Relaxed structures: MgZn2O3

In MgZn2O3, a fraction x of the Zn atoms was replaced by Cd. Every composition used one cell of 12 atoms with 4 of these sites, and the atoms and the lattice relaxed.

MgCd2O3 (Cm), relaxed in LDA (VASP):
{"group": "Cm", "cell": {"a": 17.985, "b": 3.422, "c": 5.552, "beta": 90.21}, "sites": [["Cd", "2a", 0.0511, 0.5, 0.4993], ["Cd", "2a", 0.1136, 0, 0.991], ["Cd", "2a", 0.226, 0, 0.5056], ["Cd", "2a", 0.3887, 0.5, 0.5109], ["Mg", "2a", 0.2816, 0.5, 0.0007], ["Mg", "2a", 0.4398, 0, 0.9989], ["O", "2a", 0.0443, 0.5, 0.8916], ["O", "2a", 0.1131, 0, 0.3831], ["O", "2a", 0.2329, 0, 0.8996], ["O", "2a", 0.2794, 0.5, 0.3497], ["O", "2a", 0.3882, 0.5, 0.903], ["O", "2a", 0.4413, 0, 0.3486]]}
